Relaxed structures: Ag2ZnSnS3Te

The Zn and Sn atoms of Ag2ZnSnS3Te were arranged in different patterns on the sites that they share. All patterns used one cell of 24 atoms with 6 of these sites, and the atoms and the lattice relaxed.

Ag2ZnSnS3Te (Cm), Cm order with 100% unlike pairs, relaxed in r2SCAN (VASP):
{"group": "Cm", "cell": {"a": 8.161, "b": 7.839, "c": 7.425, "beta": 123.3}, "sites": [["Ag", "4b", 0.4997, 0.2918, 0.9997], ["S", "2a", 0.3465, 0.5, 0.6836], ["S", "4b", 0.368, 0.2526, 0.2404], ["Sn", "2a", 0.4911, 0, 0.4735], ["Te", "2a", 0.3518, 0, 0.7358], ["Zn", "2a", 0.4645, 0.5, 0.4581]]}

Ag2ZnSnS3Te (Cm), Cm order with 100% unlike pairs, relaxed in PBEsol (VASP):
{"group": "Cm", "cell": {"a": 8.145, "b": 7.802, "c": 7.303, "beta": 123.81}, "sites": [["Ag", "4b", 0.4981, 0.2897, 0.9987], ["S", "2a", 0.162, 0, 0.3096], ["S", "4b", 0.1305, 0.2545, 0.7663], ["Sn", "2a", 0.0188, 0, 0.5267], ["Te", "2a", 0.1136, 0.5, 0.2607], ["Zn", "2a", 0.0065, 0.5, 0.542]]}

Ag2ZnSnS3Te (Cm), Cm order with 67% unlike pairs, relaxed in r2SCAN (VASP):
{"group": "Cm", "cell": {"a": 20.555, "b": 7.87, "c": 7.415, "beta": 93.6}, "sites": [["Ag", "4b", 0.1658, 0.2851, 0.3283], ["Ag", "4b", 0.3338, 0.2336, 0.6643], ["Ag", "4b", 0.4996, 0.3088, 0.0064], ["S", "2a", 0.117, 0.5, 0.5415], ["S", "2a", 0.28, 0, 0.8673], ["S", "2a", 0.4442, 0.5, 0.2172], ["S", "4b", 0.1215, 0.2559, 0.001], ["S", "4b", 0.2891, 0.2561, 0.3389], ["S", "4b", 0.4567, 0.2525, 0.6763], ["Sn", "2a", 0.1589, 0, 0.8532], ["Sn", "2a", 0.3211, 0, 0.1879], ["Sn", "2a", 0.499, 0, 0.5336], ["Te", "2a", 0.1153, 0, 0.4984], ["Te", "2a", 0.2856, 0.5, 0.8517], ["Te", "2a", 0.4565, 0, 0.1659], ["Zn", "2a", 0.1601, 0.5, 0.844], ["Zn", "2a", 0.3329, 0.5, 0.1847], ["Zn", "2a", 0.4854, 0.5, 0.5095]]}

Ag2ZnSnS3Te (Cm), Cm order with 67% unlike pairs, relaxed in PBEsol (VASP):
{"group": "Cm", "cell": {"a": 20.356, "b": 7.83, "c": 7.291, "beta": 92.28}, "sites": [["Ag", "4b", 0.1664, 0.2826, 0.3276], ["Ag", "4b", 0.3335, 0.23, 0.6638], ["Ag", "4b", 0.4996, 0.3057, 0.0031], ["S", "2a", 0.1196, 0.5, 0.5395], ["S", "2a", 0.2813, 0, 0.8604], ["S", "2a", 0.4449, 0.5, 0.2137], ["S", "4b", 0.1204, 0.2578, 0.0064], ["S", "4b", 0.2883, 0.2581, 0.3437], ["S", "4b", 0.4551, 0.2542, 0.6798], ["Sn", "2a", 0.1586, 0, 0.8531], ["Sn", "2a", 0.3214, 0, 0.1872], ["Sn", "2a", 0.4999, 0, 0.5339], ["Te", "2a", 0.1147, 0, 0.4948], ["Te", "2a", 0.2862, 0.5, 0.8508], ["Te", "2a", 0.4584, 0, 0.1617], ["Zn", "2a", 0.1597, 0.5, 0.8457], ["Zn", "2a", 0.3328, 0.5, 0.1859], ["Zn", "2a", 0.4849, 0.5, 0.5094]]}

Ag2ZnSnS3Te (Cm), Cm order with 50% unlike pairs, relaxed in r2SCAN (VASP):
{"group": "Cm", "cell": {"a": 20.456, "b": 7.906, "c": 7.421, "beta": 93.8}, "sites": [["Ag", "4b", 0.1607, 0.2783, 0.339], ["Ag", "4b", 0.341, 0.1914, 0.685], ["Ag", "4b", 0.4927, 0.2875, 0.9778], ["S", "2a", 0.1108, 0.5, 0.5356], ["S", "2a", 0.2743, 0, 0.8747], ["S", "2a", 0.4526, 0.5, 0.2052], ["S", "4b", 0.1209, 0.2476, 0.0097], ["S", "4b", 0.2884, 0.2513, 0.342], ["S", "4b", 0.4575, 0.2517, 0.6541], ["Sn", "2a", 0.1523, 0.5, 0.8479], ["Sn", "2a", 0.3291, 0, 0.1738], ["Sn", "2a", 0.3356, 0.5, 0.1873], ["Te", "2a", 0.1195, 0, 0.5197], ["Te", "2a", 0.2891, 0.5, 0.8229], ["Te", "2a", 0.4617, 0, 0.181], ["Zn", "2a", 0.1573, 0, 0.8593], ["Zn", "2a", 0.4907, 0.5, 0.5201], ["Zn", "2a", 0.4938, 0, 0.5421]]}

Ag2ZnSnS3Te (Cm), Cm order with 50% unlike pairs, relaxed in PBEsol (VASP):
{"group": "Cm", "cell": {"a": 20.253, "b": 7.872, "c": 7.286, "beta": 92.58}, "sites": [["Ag", "4b", 0.1619, 0.2786, 0.3382], ["Ag", "4b", 0.3388, 0.1952, 0.6736], ["Ag", "4b", 0.4948, 0.2856, 0.9832], ["S", "2a", 0.1105, 0.5, 0.5292], ["S", "2a", 0.2746, 0, 0.8661], ["S", "2a", 0.4552, 0.5, 0.2061], ["S", "4b", 0.12, 0.2458, 0.0135], ["S", "4b", 0.2865, 0.2508, 0.3469], ["S", "4b", 0.4568, 0.2517, 0.6616], ["Sn", "2a", 0.1525, 0.5, 0.8463], ["Sn", "2a", 0.3285, 0, 0.1703], ["Sn", "2a", 0.3365, 0.5, 0.1882], ["Te", "2a", 0.1197, 0, 0.5171], ["Te", "2a", 0.2907, 0.5, 0.8188], ["Te", "2a", 0.4624, 0, 0.1815], ["Zn", "2a", 0.1575, 0, 0.8592], ["Zn", "2a", 0.4904, 0.5, 0.5243], ["Zn", "2a", 0.4931, 0, 0.5438]]}
